Relaxed structures: Ca2TiPt3Si4

In Ca2TiPt3Si4, one Pt atom in 9 (4-fold site) was replaced by Co, Cu or Pd. All runs used one cell of 30 atoms, in which the atoms and the lattice relaxed.

Ca2TiPt3Si4 (C222), relaxed in r2SCAN:
{"group": "C222", "cell": {"a": 5.809, "b": 5.814, "c": 10.51}, "sites": [["Ca", "4k", 0.25, 0.25, 0.7465], ["Pt", "2b", 0, 0.5, 0], ["Pt", "4k", 0.25, 0.25, 0.3777], ["Si", "2c", 0, 0.5, 0.5], ["Si", "2d", 0, 0, 0.5], ["Si", "4k", 0.25, 0.25, 0.1425], ["Ti", "2a", 0, 0, 0]]}

Ca2TiPt3Si4 (C222), relaxed in PBEsol:
{"group": "C222", "cell": {"a": 5.77, "b": 5.777, "c": 10.477}, "sites": [["Ca", "4k", 0.25, 0.25, 0.7475], ["Pt", "2b", 0, 0.5, 0], ["Pt", "4k", 0.25, 0.25, 0.3765], ["Si", "2c", 0, 0.5, 0.5], ["Si", "2d", 0, 0, 0.5], ["Si", "4k", 0.25, 0.25, 0.1428], ["Ti", "2a", 0, 0, 0]]}

Ca2TiPt3Si4 (C222), relaxed in r2SCAN+rVV10:
{"group": "C222", "cell": {"a": 5.787, "b": 5.792, "c": 10.498}, "sites": [["Ca", "4k", 0.25, 0.25, 0.7466], ["Pt", "2b", 0, 0.5, 0], ["Pt", "4k", 0.25, 0.25, 0.3772], ["Si", "2c", 0, 0.5, 0.5], ["Si", "2d", 0, 0, 0.5], ["Si", "4k", 0.25, 0.25, 0.1429], ["Ti", "2a", 0, 0, 0]]}

Ca2TiPt3Si4 (C222), relaxed in HISS:
{"group": "C222", "cell": {"a": 5.753, "b": 5.759, "c": 10.584}, "sites": [["Ca", "4k", 0.25, 0.25, 0.7479], ["Pt", "2b", 0, 0.5, 0], ["Pt", "4k", 0.25, 0.25, 0.3777], ["Si", "2c", 0, 0.5, 0.5], ["Si", "2d", 0, 0, 0.5], ["Si", "4k", 0.25, 0.25, 0.1428], ["Ti", "2a", 0, 0, 0]]}

Ca2TiPt3Si4 (C222), relaxed in HSE06:
{"group": "C222", "cell": {"a": 5.782, "b": 5.789, "c": 10.568}, "sites": [["Ca", "4k", 0.25, 0.25, 0.7475], ["Pt", "2b", 0, 0.5, 0], ["Pt", "4k", 0.25, 0.25, 0.3778], ["Si", "2c", 0, 0.5, 0.5], ["Si", "2d", 0, 0, 0.5], ["Si", "4k", 0.25, 0.25, 0.1426], ["Ti", "2a", 0, 0, 0]]}

Co substituting for Pt (4-fold site) in Ca2TiPt3Si4 (C222), 1 in 9, relaxed in r2SCAN:
{"group": "C222", "cell": {"a": 5.782, "b": 17.322, "c": 10.535}, "sites": [["Ca", "4k", 0.25, 0.25, 0.7498], ["Ca", "8l", 0.2453, 0.0841, 0.253], ["Co", "2b", 0, 0.5, 0], ["Pt", "4g", 0, 0.1641, 0], ["Pt", "4k", 0.25, 0.25, 0.376], ["Pt", "8l", 0.2484, 0.4168, 0.6232], ["Si", "2c", 0, 0.5, 0.5], ["Si", "2d", 0, 0, 0.5], ["Si", "4h", 0, 0.1667, 0.5], ["Si", "4h", 0, 0.3329, 0.5], ["Si", "4k", 0.25, 0.25, 0.1405], ["Si", "8l", 0.2377, 0.4212, 0.8592], ["Ti", "2a", 0, 0, 0], ["Ti", "4g", 0, 0.3355, 0]]}

Co substituting for Pt (4-fold site) in Ca2TiPt3Si4 (C222), 1 in 9, relaxed in PBEsol:
{"group": "C222", "cell": {"a": 5.745, "b": 17.211, "c": 10.493}, "sites": [["Ca", "4k", 0.25, 0.25, 0.7507], ["Ca", "8l", 0.2454, 0.0841, 0.2519], ["Co", "2b", 0, 0.5, 0], ["Pt", "4g", 0, 0.1643, 0], ["Pt", "4k", 0.25, 0.25, 0.375], ["Pt", "8l", 0.2485, 0.4168, 0.6244], ["Si", "2c", 0, 0.5, 0.5], ["Si", "2d", 0, 0, 0.5], ["Si", "4h", 0, 0.1666, 0.5], ["Si", "4h", 0, 0.333, 0.5], ["Si", "4k", 0.25, 0.25, 0.1408], ["Si", "8l", 0.2374, 0.4214, 0.859], ["Ti", "2a", 0, 0, 0], ["Ti", "4g", 0, 0.3355, 0]]}

Co substituting for Pt (4-fold site) in Ca2TiPt3Si4 (C222), 1 in 9, relaxed in r2SCAN+rVV10:
{"group": "C222", "cell": {"a": 5.761, "b": 17.263, "c": 10.517}, "sites": [["Ca", "4k", 0.25, 0.25, 0.7497], ["Ca", "8l", 0.2452, 0.0842, 0.2531], ["Co", "2b", 0, 0.5, 0], ["Pt", "4g", 0, 0.1641, 0], ["Pt", "4k", 0.25, 0.25, 0.3756], ["Pt", "8l", 0.2484, 0.4168, 0.6236], ["Si", "2c", 0, 0.5, 0.5], ["Si", "2d", 0, 0, 0.5], ["Si", "4h", 0, 0.1667, 0.5], ["Si", "4h", 0, 0.3329, 0.5], ["Si", "4k", 0.25, 0.25, 0.1409], ["Si", "8l", 0.2376, 0.4213, 0.8588], ["Ti", "2a", 0, 0, 0], ["Ti", "4g", 0, 0.3355, 0]]}

Co substituting for Pt (4-fold site) in Ca2TiPt3Si4 (C222), 1 in 9, relaxed in HISS:
{"group": "C222", "cell": {"a": 5.75, "b": 17.178, "c": 10.586}, "sites": [["Ca", "4k", 0.25, 0.25, 0.7513], ["Ca", "8l", 0.2447, 0.0844, 0.2535], ["Co", "2b", 0, 0.5, 0], ["Pt", "4g", 0, 0.1626, 0], ["Pt", "4k", 0.25, 0.25, 0.3763], ["Pt", "8l", 0.248, 0.4167, 0.6223], ["Si", "2c", 0, 0.5, 0.5], ["Si", "2d", 0, 0, 0.5], ["Si", "4h", 0, 0.1668, 0.5], ["Si", "4h", 0, 0.3326, 0.5], ["Si", "4k", 0.25, 0.25, 0.1384], ["Si", "8l", 0.241, 0.4201, 0.8571], ["Ti", "2a", 0, 0, 0], ["Ti", "4g", 0, 0.3373, 0]]}

Co substituting for Pt (4-fold site) in Ca2TiPt3Si4 (C222), 1 in 9, relaxed in HSE06:
{"group": "C222", "cell": {"a": 5.761, "b": 17.222, "c": 10.587}, "sites": [["Ca", "4k", 0.25, 0.25, 0.7511], ["Ca", "8l", 0.2445, 0.0844, 0.2525], ["Co", "2b", 0, 0.5, 0], ["Pt", "4g", 0, 0.1633, 0], ["Pt", "4k", 0.25, 0.25, 0.3762], ["Pt", "8l", 0.2478, 0.4168, 0.6231], ["Si", "2c", 0, 0.5, 0.5], ["Si", "2d", 0, 0, 0.5], ["Si", "4h", 0, 0.1665, 0.5], ["Si", "4h", 0, 0.3328, 0.5], ["Si", "4k", 0.25, 0.25, 0.1398], ["Si", "8l", 0.2369, 0.4216, 0.8585], ["Ti", "2a", 0, 0, 0], ["Ti", "4g", 0, 0.3361, 0]]}

Cu substituting for Pt (4-fold site) in Ca2TiPt3Si4 (C222), 1 in 9, relaxed in r2SCAN:
{"group": "C222", "cell": {"a": 5.813, "b": 17.433, "c": 10.504}, "sites": [["Ca", "4k", 0.25, 0.25, 0.7465], ["Ca", "8l", 0.2491, 0.0838, 0.2538], ["Cu", "2b", 0, 0.5, 0], ["Pt", "4g", 0, 0.166, 0], ["Pt", "4k", 0.25, 0.25, 0.3783], ["Pt", "8l", 0.25, 0.417, 0.6226], ["Si", "2c", 0, 0.5, 0.5], ["Si", "2d", 0, 0, 0.5], ["Si", "4h", 0, 0.1663, 0.5], ["Si", "4h", 0, 0.3337, 0.5], ["Si", "4k", 0.25, 0.25, 0.142], ["Si", "8l", 0.2493, 0.417, 0.8583], ["Ti", "2a", 0, 0, 0], ["Ti", "4g", 0, 0.3336, 0]]}

Cu substituting for Pt (4-fold site) in Ca2TiPt3Si4 (C222), 1 in 9, relaxed in PBEsol:
{"group": "C222", "cell": {"a": 5.773, "b": 17.308, "c": 10.473}, "sites": [["Ca", "4k", 0.25, 0.25, 0.7478], ["Ca", "8l", 0.249, 0.0838, 0.2525], ["Cu", "2b", 0, 0.5, 0], ["Pt", "4g", 0, 0.1661, 0], ["Pt", "4k", 0.25, 0.25, 0.3768], ["Pt", "8l", 0.2499, 0.4169, 0.6237], ["Si", "2c", 0, 0.5, 0.5], ["Si", "2d", 0, 0, 0.5], ["Si", "4h", 0, 0.1665, 0.5], ["Si", "4h", 0, 0.3335, 0.5], ["Si", "4k", 0.25, 0.25, 0.1422], ["Si", "8l", 0.2489, 0.4172, 0.858], ["Ti", "2a", 0, 0, 0], ["Ti", "4g", 0, 0.3337, 0]]}

Cu substituting for Pt (4-fold site) in Ca2TiPt3Si4 (C222), 1 in 9, relaxed in r2SCAN+rVV10:
{"group": "C222", "cell": {"a": 5.792, "b": 17.372, "c": 10.486}, "sites": [["Ca", "4k", 0.25, 0.25, 0.7465], ["Ca", "8l", 0.2489, 0.0838, 0.2537], ["Cu", "2b", 0, 0.5, 0], ["Pt", "4g", 0, 0.166, 0], ["Pt", "4k", 0.25, 0.25, 0.3779], ["Pt", "8l", 0.2499, 0.417, 0.623], ["Si", "2c", 0, 0.5, 0.5], ["Si", "2d", 0, 0, 0.5], ["Si", "4h", 0, 0.1663, 0.5], ["Si", "4h", 0, 0.3337, 0.5], ["Si", "4k", 0.25, 0.25, 0.1425], ["Si", "8l", 0.2489, 0.417, 0.858], ["Ti", "2a", 0, 0, 0], ["Ti", "4g", 0, 0.3335, 0]]}

Cu substituting for Pt (4-fold site) in Ca2TiPt3Si4 (C222), 1 in 9, relaxed in HISS:
{"group": "C222", "cell": {"a": 5.776, "b": 17.34, "c": 10.53}, "sites": [["Ca", "4k", 0.25, 0.25, 0.7462], ["Ca", "8l", 0.2498, 0.084, 0.253], ["Cu", "2b", 0, 0.5, 0], ["Pt", "4g", 0, 0.1658, 0], ["Pt", "4k", 0.25, 0.25, 0.3802], ["Pt", "8l", 0.2498, 0.0826, 0.6227], ["Si", "2c", 0, 0.5, 0.5], ["Si", "2d", 0, 0, 0.5], ["Si", "4h", 0, 0.1657, 0.5], ["Si", "4h", 0, 0.3343, 0.5], ["Si", "4k", 0.25, 0.25, 0.1426], ["Si", "8l", 0.2493, 0.0838, 0.8584], ["Ti", "2a", 0, 0, 0], ["Ti", "4g", 0, 0.3329, 0]]}

Cu substituting for Pt (4-fold site) in Ca2TiPt3Si4 (C222), 1 in 9, relaxed in HSE06:
{"group": "C222", "cell": {"a": 5.799, "b": 17.4, "c": 10.536}, "sites": [["Ca", "4k", 0.25, 0.25, 0.7464], ["Ca", "8l", 0.2498, 0.0839, 0.2531], ["Cu", "2b", 0, 0.5, 0], ["Pt", "4g", 0, 0.1661, 0], ["Pt", "4k", 0.25, 0.25, 0.3796], ["Pt", "8l", 0.2498, 0.0828, 0.6225], ["Si", "2c", 0, 0.5, 0.5], ["Si", "2d", 0, 0, 0.5], ["Si", "4h", 0, 0.166, 0.5], ["Si", "4h", 0, 0.3341, 0.5], ["Si", "4k", 0.25, 0.25, 0.1424], ["Si", "8l", 0.2491, 0.0837, 0.8583], ["Ti", "2a", 0, 0, 0], ["Ti", "4g", 0, 0.3331, 0]]}

Pd substituting for Pt (4-fold site) in Ca2TiPt3Si4 (C222), 1 in 9, relaxed in r2SCAN:
{"group": "C222", "cell": {"a": 5.825, "b": 17.463, "c": 10.498}, "sites": [["Ca", "4k", 0.25, 0.25, 0.7457], ["Ca", "8l", 0.2491, 0.4167, 0.2537], ["Pd", "2b", 0, 0.5, 0], ["Pt", "4g", 0, 0.1669, 0], ["Pt", "4k", 0.25, 0.25, 0.3784], ["Pt", "8l", 0.2493, 0.0834, 0.6219], ["Si", "2c", 0, 0.5, 0.5], ["Si", "2d", 0, 0, 0.5], ["Si", "4h", 0, 0.1667, 0.5], ["Si", "4h", 0, 0.3335, 0.5], ["Si", "4k", 0.25, 0.25, 0.1428], ["Si", "8l", 0.248, 0.0842, 0.8573], ["Ti", "2a", 0, 0, 0], ["Ti", "4g", 0, 0.3328, 0]]}

Pd substituting for Pt (4-fold site) in Ca2TiPt3Si4 (C222), 1 in 9, relaxed in PBEsol:
{"group": "C222", "cell": {"a": 5.786, "b": 17.339, "c": 10.467}, "sites": [["Ca", "4k", 0.25, 0.25, 0.7469], ["Ca", "8l", 0.2493, "5/12", 0.2526], ["Pd", "2b", 0, 0.5, 0], ["Pt", "4g", 0, 0.1669, 0], ["Pt", "4k", 0.25, 0.25, 0.3771], ["Pt", "8l", 0.2494, 0.0834, 0.6231], ["Si", "2c", 0, 0.5, 0.5], ["Si", "2d", 0, 0, 0.5], ["Si", "4h", 0, 0.1667, 0.5], ["Si", "4h", 0, 0.3335, 0.5], ["Si", "4k", 0.25, 0.25, 0.143], ["Si", "8l", 0.2486, 0.084, 0.8571], ["Ti", "2a", 0, 0, 0], ["Ti", "4g", 0, 0.3328, 0]]}

Pd substituting for Pt (4-fold site) in Ca2TiPt3Si4 (C222), 1 in 9, relaxed in r2SCAN+rVV10:
{"group": "C222", "cell": {"a": 5.803, "b": 17.397, "c": 10.487}, "sites": [["Ca", "4k", 0.25, 0.25, 0.7457], ["Ca", "8l", 0.2492, 0.4167, 0.2537], ["Pd", "2b", 0, 0.5, 0], ["Pt", "4g", 0, 0.1669, 0], ["Pt", "4k", 0.25, 0.25, 0.378], ["Pt", "8l", 0.2494, 0.0834, 0.6224], ["Si", "2c", 0, 0.5, 0.5], ["Si", "2d", 0, 0, 0.5], ["Si", "4h", 0, "1/6", 0.5], ["Si", "4h", 0, 0.3335, 0.5], ["Si", "4k", 0.25, 0.25, 0.1432], ["Si", "8l", 0.2482, 0.0841, 0.8569], ["Ti", "2a", 0, 0, 0], ["Ti", "4g", 0, 0.3328, 0]]}

Pd substituting for Pt (4-fold site) in Ca2TiPt3Si4 (C222), 1 in 9, relaxed in HISS:
{"group": "C222", "cell": {"a": 5.78, "b": 17.331, "c": 10.544}, "sites": [["Ca", "4k", 0.25, 0.25, 0.7462], ["Ca", "8l", 0.2488, 0.4166, 0.2525], ["Pd", "2b", 0, 0.5, 0], ["Pt", "4g", 0, 0.1669, 0], ["Pt", "4k", 0.25, 0.25, 0.3792], ["Pt", "8l", 0.2491, 0.0832, 0.6219], ["Si", "2c", 0, 0.5, 0.5], ["Si", "2d", 0, 0, 0.5], ["Si", "4h", 0, 0.1664, 0.5], ["Si", "4h", 0, 0.3338, 0.5], ["Si", "4k", 0.25, 0.25, 0.1433], ["Si", "8l", 0.2476, 0.0845, 0.8573], ["Ti", "2a", 0, 0, 0], ["Ti", "4g", 0, 0.3323, 0]]}

Pd substituting for Pt (4-fold site) in Ca2TiPt3Si4 (C222), 1 in 9, relaxed in HSE06:
{"group": "C222", "cell": {"a": 5.806, "b": 17.405, "c": 10.538}, "sites": [["Ca", "4k", 0.25, 0.25, 0.7463], ["Ca", "8l", 0.249, 0.4166, 0.2527], ["Pd", "2b", 0, 0.5, 0], ["Pt", "4g", 0, 0.1669, 0], ["Pt", "4k", 0.25, 0.25, 0.379], ["Pt", "8l", 0.2492, 0.0833, 0.6218], ["Si", "2c", 0, 0.5, 0.5], ["Si", "2d", 0, 0, 0.5], ["Si", "4h", 0, 0.1665, 0.5], ["Si", "4h", 0, 0.3337, 0.5], ["Si", "4k", 0.25, 0.25, 0.1429], ["Si", "8l", 0.248, 0.0843, 0.8574], ["Ti", "2a", 0, 0, 0], ["Ti", "4g", 0, 0.3326, 0]]}
